Relaxed structures: Pt3SeS5

Sheets with different numbers of (001) layers were taken from layered Pt3SeS5, stacked as in the bulk. Indices refer to the conventional cell of the ordered crystal (Cm). On the hexagonal axes of the simpler crystal in which S and Se aren't told apart, (001) is of the type {0001}. Each sheet stands free in vacuum, and its atoms and in-plane lattice relaxed.

Pt3SeS5 (Cm), relaxed in rVV10 (our DFT code):
{"group": "Cm", "cell": {"a": 18.993, "b": 3.654, "c": 5.084, "beta": 90.12}, "sites": [["Pt", "2a", 0.1684, 0.5, 0.0021], ["Pt", "2a", 0.3332, 0, 0.9914], ["Pt", "2a", 0.4983, 0.5, 0.9982], ["S", "2a", 0.111, 0, 0.7663], ["S", "2a", 0.2243, 0, 0.2401], ["S", "2a", 0.2781, 0.5, 0.748], ["S", "2a", 0.3877, 0.5, 0.2347], ["S", "2a", 0.4438, 0, 0.7482], ["Se", "2a", 0.0552, 0.5, 0.2711]]}

Pt3SeS5 (Cm), relaxed in r2SCAN+D3(BJ) (our DFT code):
{"group": "Cm", "cell": {"a": 18.591, "b": 3.577, "c": 5.141, "beta": 90.11}, "sites": [["Pt", "2a", 0.0015, 0, 0.002], ["Pt", "2a", 0.1668, 0.5, 0.008], ["Pt", "2a", 0.3317, 0, 0.998], ["S", "2a", 0.0561, 0.5, 0.245], ["S", "2a", 0.1123, 0, 0.7711], ["S", "2a", 0.2221, 0, 0.2448], ["S", "2a", 0.2758, 0.5, 0.7659], ["S", "2a", 0.3889, 0.5, 0.2282], ["Se", "2a", 0.4448, 0, 0.7369]]}

A sheet of Pt3SeS5 (Cm), 1 layer, relaxed in HSE06+D3 (VASP):
9
Lattice="9.359 0.0001 0 -0.6682 3.4728 0 0 0 15.6596" pbc="T T F"
S 4.012 0.772 6.515
S 0.663 1.928 6.519
S 6.69 3.088 6.6
Pt 2.675 2.315 7.734
Pt 0.026 0.005 7.778
Pt 5.991 1.153 7.79
S 2.033 0.391 8.96
S 4.644 2.694 8.983
Se 8.029 1.545 9.155

A sheet of Pt3SeS5 (Cm), 1 layer, relaxed in rVV10 (our DFT code):
9
Lattice="9.5639 0.0004 0 -0.6827 3.5482 0 0 0 15.6596" pbc="T T F"
S 4.1 0.789 6.476
S 0.678 1.97 6.481
S 6.839 3.156 6.568
Pt 2.733 2.366 7.73
Pt 0.027 0.005 7.778
Pt 6.122 1.178 7.79
S 2.078 0.4 8.993
S 4.743 2.752 9.016
Se 8.205 1.579 9.201

A sheet of Pt3SeS5 (Cm), 1 layer, relaxed in r2SCAN+D3(BJ) (our DFT code):
9
Lattice="9.3944 0.0004 0 -0.6706 3.4853 0 0 0 15.6596" pbc="T T F"
S 4.028 0.775 6.499
S 0.665 1.935 6.504
S 6.716 3.099 6.584
Pt 2.685 2.324 7.734
Pt 0.025 0.005 7.778
Pt 6.014 1.157 7.79
S 2.04 0.393 8.976
S 4.661 2.704 8.998
Se 8.059 1.551 9.17

A sheet of Pt3SeS5 (Cm), 2 layers, relaxed in HSE06+D3 (VASP):
18
Lattice="9.3837 0.0001 0 -0.67 3.482 0 0 0 20.7439" pbc="T T F"
S 4.019 0.773 6.411
S 0.67 1.934 6.417
S 6.711 3.097 6.495
Pt 2.683 2.322 7.631
Pt 0.029 0.006 7.673
Pt 6.008 1.156 7.681
S 2.042 0.393 8.844
S 4.66 2.702 8.861
Se 8.049 1.549 9.027
S 4.032 0.776 11.724
S 0.68 1.936 11.72
S 6.708 3.096 11.808
Pt 2.691 2.323 12.925
Pt 0.035 0.007 12.961
Pt 6.013 1.157 12.985
S 2.043 0.393 14.145
S 4.663 2.703 14.178
Se 8.064 1.552 14.339

A sheet of Pt3SeS5 (Cm), 2 layers, relaxed in rVV10 (our DFT code):
18
Lattice="9.6097 0.0001 0 -0.6861 3.5659 0 0 0 20.7439" pbc="T T F"
S 4.11 0.791 6.436
S 0.69 1.982 6.442
S 6.873 3.171 6.524
Pt 0.031 0.006 7.736
Pt 6.15 1.183 7.743
Pt 2.747 2.377 7.696
S 2.088 0.402 8.941
S 4.772 2.767 8.956
Se 8.242 1.586 9.125
S 4.13 0.795 11.621
S 0.699 1.983 11.621
S 6.871 3.171 11.718
Pt 0.037 0.007 12.898
Pt 6.157 1.185 12.924
Pt 2.758 2.38 12.857
S 2.093 0.403 14.115
S 4.774 2.768 14.15
Se 8.26 1.589 14.323

A sheet of Pt3SeS5 (Cm), 2 layers, relaxed in r2SCAN+D3(BJ) (our DFT code):
18
Lattice="9.4241 0 0 -0.6729 3.497 0 0 0 20.7439" pbc="T T F"
S 4.035 0.776 6.423
S 0.674 1.943 6.429
S 6.74 3.11 6.506
Pt 0.029 0.006 7.702
Pt 6.033 1.161 7.709
Pt 2.694 2.332 7.662
S 2.049 0.394 8.888
S 4.681 2.714 8.904
Se 8.082 1.555 9.066
S 4.051 0.779 11.68
S 0.685 1.945 11.676
S 6.736 3.109 11.767
Pt 0.035 0.007 12.931
Pt 2.704 2.333 12.896
Pt 6.04 1.162 12.958
S 2.051 0.395 14.133
S 4.683 2.714 14.167
Se 8.1 1.559 14.326
